Relaxed structures: In3Ga5P5As3

One point defect at a time was put into In3Ga5P5As3: As vacancy (next to 4 In); As vacancy (next to 2 Ga and 2 In); In vacancy (next to 2 As and 2 P). The perfect cell has 32 atoms. Its lattice was held, and the atoms relaxed.

In3Ga5P5As3 (Pmm2), relaxed in r2SCAN+D3(BJ):
{"group": "Pmm2", "cell": {"a": 3.997, "b": 4.003, "c": 22.823}, "sites": [["As", "1a", 0, 0, 0.1802], ["As", "1a", 0, 0, 0.6944], ["As", "1d", 0.5, 0.5, 0.5513], ["Ga", "1b", 0, 0.5, 0.1188], ["Ga", "1b", 0, 0.5, 0.89], ["Ga", "1c", 0.5, 0, 0.0044], ["Ga", "1c", 0.5, 0, 0.2417], ["Ga", "1c", 0.5, 0, 0.4903], ["In", "1b", 0, 0.5, 0.366], ["In", "1b", 0, 0.5, 0.6232], ["In", "1c", 0.5, 0, 0.7658], ["P", "1a", 0, 0, 0.4334], ["P", "1a", 0, 0, 0.9472], ["P", "1d", 0.5, 0.5, 0.0616], ["P", "1d", 0.5, 0.5, 0.2984], ["P", "1d", 0.5, 0.5, 0.8333]]}

A neutral As vacancy (next to 4 In) in In3Ga5P5As3 (Pmm2), 32-atom cell, relaxed in r2SCAN:
31
Lattice="-4.0221 4.0162 0 4.0221 4.0162 0 0 -4.0162 -22.9271" pbc="T T T"
P 0 2.008 -21.681
P 0 -2.008 -21.636
Ga -1.972 2.008 -20.327
Ga 1.972 2.008 -20.327
P -2.011 0 -19.013
P 2.011 0 -19.013
In 0 -0.254 -17.446
In 0 4.27 -17.446
As 0 2.008 -15.905
In -2.305 2.008 -14.405
In 2.305 2.008 -14.405
As -2.011 0 -12.735
As 2.011 0 -12.735
Ga 0 0.048 -11.318
Ga 0 3.968 -11.318
P 0 2.008 -9.962
P 0 6.024 -10.028
In -2.034 2.008 -8.433
In 2.034 2.008 -8.433
P -2.011 4.016 -6.87
P 2.011 4.016 -6.87
Ga 0 0.006 -5.556
Ga 0 4.01 -5.556
As 0 2.008 -4.125
As 0 6.024 -4.138
Ga -2.016 2.008 -2.711
Ga 2.016 2.008 -2.711
P -2.011 4.016 -1.383
P 2.011 4.016 -1.383
Ga 0 0.014 -0.058
Ga 0 4.002 -0.058

A neutral As vacancy (next to 4 In) in In3Ga5P5As3 (Pmm2), 32-atom cell, relaxed in PBEsol:
31
Lattice="-4.0123 4.0062 0 4.0123 4.0062 0 0 -4.0062 -22.8303" pbc="T T T"
P 0 2.003 -21.573
P 0 -2.003 -21.519
Ga -1.965 2.003 -20.218
Ga 1.965 2.003 -20.218
P -2.006 0 -18.905
P 2.006 0 -18.905
In 0 -0.259 -17.345
In 0 4.266 -17.345
As 0 2.003 -15.833
In -2.316 2.003 -14.378
In 2.316 2.003 -14.378
As -2.006 0 -12.71
As 2.006 0 -12.71
Ga 0 0.054 -11.29
Ga 0 3.952 -11.29
P 0 6.009 -10.009
P 0 2.003 -9.93
In -2.034 2.003 -8.412
In 2.034 2.003 -8.412
P -2.006 4.006 -6.856
P 2.006 4.006 -6.856
Ga 0 0.008 -5.543
Ga 0 3.998 -5.543
As 0 2.003 -4.107
As 0 6.009 -4.123
Ga -2.013 2.003 -2.692
Ga 2.013 2.003 -2.692
P -2.006 4.006 -1.365
P 2.006 4.006 -1.365
Ga 0 0.016 -0.041
Ga 0 3.99 -0.041

A neutral As vacancy (next to 4 In) in In3Ga5P5As3 (Pmm2), 32-atom cell, relaxed in r2SCAN+D3(BJ):
31
Lattice="-4.0033 3.9973 0 4.0033 3.9973 0 0 -3.9973 -22.8234" pbc="T T T"
P 0 1.999 -21.579
P 0 -1.999 -21.527
Ga -1.959 1.999 -20.226
Ga 1.959 1.999 -20.226
P -2.002 0 -18.916
P 2.002 0 -18.916
In 0 -0.279 -17.354
In 0 4.277 -17.354
As 0 1.999 -15.842
In -2.298 1.999 -14.358
In 2.298 1.999 -14.358
As -2.002 0 -12.69
As 2.002 0 -12.69
Ga 0 0.05 -11.277
Ga 0 3.948 -11.277
P 0 5.996 -9.993
P 0 1.999 -9.923
In -2.027 1.999 -8.399
In 2.027 1.999 -8.399
P -2.002 3.997 -6.84
P 2.002 3.997 -6.84
Ga 0 0.007 -5.531
Ga 0 3.99 -5.531
As 0 1.999 -4.103
As 0 5.996 -4.118
Ga -2.008 1.999 -2.695
Ga 2.008 1.999 -2.695
P -2.002 3.997 -1.372
P 2.002 3.997 -1.372
Ga 0 0.016 -0.051
Ga 0 3.982 -0.051

A neutral As vacancy (next to 2 Ga and 2 In) in In3Ga5P5As3 (Pmm2), 32-atom cell, spin-polarized, relaxed in r2SCAN:
31
Lattice="-4.0221 4.0162 0 4.0221 4.0162 0 0 -4.0162 -22.9271" pbc="T T T"
P -0.019 -1.979 -21.644
P -0.007 2.037 -21.644
Ga -2.024 2.071 -20.32
Ga 1.998 2.067 -20.284
P -2.024 0.103 -18.973
P 1.998 0.052 -18.973
In -0.013 0.113 -17.391
In -0.013 4.129 -17.391
As -0.342 -1.873 -15.691
As 0.316 2.143 -15.691
In -2.024 2.511 -14.767
In 1.998 2.784 -13.393
As 1.998 0.113 -12.75
Ga -0.024 -0.265 -11.452
Ga -0.002 3.751 -11.452
P -0.055 1.761 -10.11
P 0.029 5.777 -10.11
In 1.998 1.836 -8.559
In -2.024 1.877 -8.486
P 1.998 3.861 -6.952
P -2.024 3.895 -6.932
Ga -0.021 -0.099 -5.613
Ga -0.005 3.917 -5.613
As -0.017 1.925 -4.173
As -0.009 5.941 -4.173
Ga -2.024 1.973 -2.734
Ga 1.998 1.97 -2.742
P -2.024 3.997 -1.396
P 1.998 3.992 -1.397
Ga -0.013 0.014 -0.055
Ga -0.012 4.03 -0.055

A neutral As vacancy (next to 2 Ga and 2 In) in In3Ga5P5As3 (Pmm2), 32-atom cell, spin-polarized, relaxed in PBEsol:
31
Lattice="-4.0123 4.0062 0 4.0123 4.0062 0 0 -4.0062 -22.8303" pbc="T T T"
P -0.021 -1.981 -21.541
P -0.005 2.026 -21.541
Ga -2.019 2.057 -20.222
Ga 1.993 2.055 -20.18
P 1.993 0.04 -18.877
P -2.019 0.095 -18.873
In -0.009 0.083 -17.299
In -0.016 4.089 -17.299
As -0.376 -1.896 -15.599
As 0.351 2.11 -15.599
In -2.019 2.482 -14.724
In 1.993 2.833 -13.316
As 1.993 0.148 -12.738
Ga -0.018 -0.249 -11.422
Ga -0.008 3.758 -11.422
P -0.055 1.769 -10.084
P 0.03 5.776 -10.084
In 1.993 1.841 -8.542
In -2.019 1.881 -8.464
P -2.019 3.895 -6.919
P 1.993 3.857 -6.94
Ga -0.021 -0.094 -5.602
Ga -0.005 3.912 -5.602
As -0.018 1.923 -4.161
As -0.008 5.929 -4.161
Ga -2.019 1.969 -2.719
Ga 1.993 1.966 -2.728
P -2.019 3.987 -1.384
P 1.993 3.98 -1.386
Ga -0.014 0.009 -0.046
Ga -0.012 4.016 -0.046

A neutral As vacancy (next to 2 Ga and 2 In) in In3Ga5P5As3 (Pmm2), 32-atom cell, spin-polarized, relaxed in r2SCAN+D3(BJ):
31
Lattice="-4.0033 3.9973 0 4.0033 3.9973 0 0 -3.9973 -22.8234" pbc="T T T"
P -0.02 -1.974 -21.543
P -0.006 2.023 -21.543
Ga -2.015 2.055 -20.225
Ga 1.989 2.053 -20.187
P 1.989 0.044 -18.885
P -2.015 0.096 -18.88
In -0.01 0.097 -17.304
In -0.016 4.094 -17.304
As -0.347 -1.88 -15.608
As 0.321 2.117 -15.608
In -2.015 2.477 -14.687
In 1.989 2.793 -13.335
As 1.989 0.126 -12.702
Ga -0.03 -0.251 -11.413
Ga 0.004 3.746 -11.413
P -0.057 1.763 -10.075
P 0.031 5.761 -10.075
In 1.989 1.834 -8.53
In -2.015 1.877 -8.453
P 1.989 3.848 -6.926
P -2.015 3.885 -6.903
Ga -0.022 -0.094 -5.59
Ga -0.004 3.903 -5.59
As -0.017 1.919 -4.155
As -0.009 5.916 -4.155
Ga -2.015 1.965 -2.72
Ga 1.989 1.961 -2.729
P -2.015 3.978 -1.388
P 1.989 3.972 -1.39
Ga -0.014 0.011 -0.053
Ga -0.012 4.008 -0.053

A neutral In vacancy (next to 2 As and 2 P) in In3Ga5P5As3 (Pmm2), 32-atom cell, relaxed in r2SCAN:
31
Lattice="-4.0221 4.0162 0 4.0221 4.0162 0 0 -4.0162 -22.9271" pbc="T T T"
Ga -0.007 -3.895 -22.834
Ga -0.007 0.141 -22.85
P -0.007 -1.836 -21.499
P -0.007 2.16 -21.461
Ga -2.047 2.255 -20.136
Ga 2.033 2.255 -20.136
P -2.022 0.28 -18.775
P 2.008 0.28 -18.775
As -0.007 3.959 -17.524
In -0.007 0.535 -16.825
As -0.007 -2.113 -16.044
In -1.842 1.516 -14.57
In 1.828 1.516 -14.57
As -1.993 3.56 -12.848
As 1.979 3.56 -12.848
Ga -0.007 -0.38 -11.418
Ga -0.007 3.699 -11.383
P -0.007 1.688 -10.062
P -0.007 5.714 -10.029
In -2.005 1.813 -8.464
In 1.991 1.813 -8.464
P -2.017 3.85 -6.863
P 2.003 3.85 -6.863
Ga -0.007 -0.092 -5.529
Ga -0.007 3.932 -5.529
As -0.007 1.954 -4.072
As -0.007 5.969 -4.064
Ga -2.014 2.041 -2.626
Ga 2 2.041 -2.626
P -2.021 4.081 -1.262
P 2.007 4.081 -1.262

A neutral In vacancy (next to 2 As and 2 P) in In3Ga5P5As3 (Pmm2), 32-atom cell, relaxed in PBEsol:
31
Lattice="-4.0123 4.0062 0 4.0123 4.0062 0 0 -4.0062 -22.8303" pbc="T T T"
Ga -0.007 -3.895 -22.73
Ga -0.007 0.136 -22.747
P -0.007 -1.841 -21.405
P -0.007 2.144 -21.357
Ga -2.045 2.241 -20.042
Ga 2.032 2.241 -20.042
P -2.017 0.266 -18.687
P 2.003 0.266 -18.687
As -0.007 3.918 -17.426
In -0.007 0.53 -16.784
As -0.007 -2.101 -15.973
In -1.821 1.522 -14.52
In 1.808 1.522 -14.52
As -1.991 3.558 -12.802
As 1.977 3.558 -12.802
Ga -0.007 -0.363 -11.37
Ga -0.007 3.713 -11.339
P -0.007 1.7 -10.026
P -0.007 5.714 -9.984
In -1.997 1.814 -8.432
In 1.983 1.814 -8.432
P -2.012 3.843 -6.842
P 1.998 3.843 -6.842
Ga -0.007 -0.091 -5.512
Ga -0.007 3.925 -5.512
As -0.007 1.948 -4.057
As -0.007 5.952 -4.047
Ga -2.008 2.035 -2.61
Ga 1.995 2.035 -2.61
P -2.016 4.065 -1.251
P 2.002 4.065 -1.251

A neutral In vacancy (next to 2 As and 2 P) in In3Ga5P5As3 (Pmm2), 32-atom cell, relaxed in r2SCAN+D3(BJ):
31
Lattice="-4.0033 3.9973 0 4.0033 3.9973 0 0 -3.9973 -22.8234" pbc="T T T"
Ga -0.007 -3.879 -22.729
Ga -0.007 0.141 -22.745
P -0.007 -1.83 -21.402
P -0.007 2.147 -21.359
Ga -2.041 2.244 -20.042
Ga 2.027 2.244 -20.042
P -2.011 0.276 -18.688
P 1.997 0.276 -18.688
As -0.007 3.926 -17.439
In -0.007 0.537 -16.753
As -0.007 -2.101 -15.974
In -1.828 1.51 -14.51
In 1.814 1.51 -14.51
As -1.983 3.543 -12.793
As 1.969 3.543 -12.793
Ga -0.007 -0.376 -11.371
Ga -0.007 3.686 -11.334
P -0.007 1.68 -10.021
P -0.007 5.689 -9.985
In -1.994 1.807 -8.426
In 1.98 1.807 -8.426
P -2.007 3.833 -6.831
P 1.994 3.833 -6.831
Ga -0.007 -0.09 -5.503
Ga -0.007 3.916 -5.504
As -0.007 1.945 -4.053
As -0.007 5.941 -4.044
Ga -2.004 2.032 -2.612
Ga 1.991 2.032 -2.612
P -2.011 4.06 -1.254
P 1.997 4.06 -1.254
